Crystal record: SnPtO4 (Fdd2)

This crystal was built from PtO2 (Pnnm) by replacing 50% of the Pt by Sn in an ordered pattern.

How was it computed?
VASP relaxed the cell in r2SCAN, with PBE PAW potentials (O, Sn_d, Pt), a 520 eV cutoff, Gaussian smearing of 0.02 eV. That geometry also served for the hybrid HSE06 (VASP). A copy was also relaxed with PBEsol (VASP).

Computing times, on virtual CPUs of a shared Intel Xeon server
Method | k-points | One run
r2SCAN (VASP) | 6×6×6 | 3.7 min on 2 CPUs
PBEsol (VASP) | 6×6×6 | 2.9 min on 1 CPU
mBJ (VASP) | 6×6×6 | 6.2 min on 1 CPU
MVS (VASP) | 6×6×6 | 3.5 min on 2 CPUs
HSE06 (VASP) | 3×3×3 | 5.9 min on 8 CPUs
One run is the wall time to compute the 12-atom cell from scratch, at fixed geometry with those k-points, plus any analysis of its bands, orbitals and charges, which differs between methods.

r2SCAN: r2SCAN wasn't tried, as PBEsol gave no value, with this reason: “The thermal expansion follows from the elastic constants, which here change too much with the k-mesh or the size of the strain.” Spin-orbit coupling is left out of the properties listed below, though the crystal holds Pt.

Where are the atoms?
The crystal is orthorhombic (Fdd2). Its primitive cell in fractional coordinates:
a, b, c = 5.629, 5.629, 5.665 Å; α, β, γ = 108.8°, 108.8°, 110.57°
O 0.3042 0.0081 0.3187
O 0.8125 0.5142 0.3194
O 0.6894 0.9855 0.6813
O 0.1948 0.4931 0.6806
O 0.7642 0.5625 0.8194
O 0.2581 0.0542 0.8187
O 0.7431 0.9448 0.1806
O 0.2355 0.4394 0.1813
Pt 0.9968 0.9968 0
Pt 0.2468 0.7468 0.5
Sn 0.5023 0.5023 0
Sn 0.7523 0.2523 0.5

What does the calculation predict?
Method | Band gap (eV) | Formation energy (eV/atom) | Volume per atom (Å³) | Bulk modulus (GPa)
r2SCAN | 1.21 | −1.251 | 11.55 | n/a
HSE06 | 2.61 | n/a | n/a | n/a
PBEsol | 0.76 | −1.166 | 11.49 | 90

In r2SCAN the valence edge is mainly Pt d and O p. The machine-learned potential PET-OMAD-S disagrees on the bulk modulus, giving 210 GPa.

What is known of its stability?
At 0 K, PBEsol finds no imaginary vibration at the zone centre. Its r2SCAN energy of mixing from PtO2 and SnO2 in the Pnnm structure is +20 meV/atom.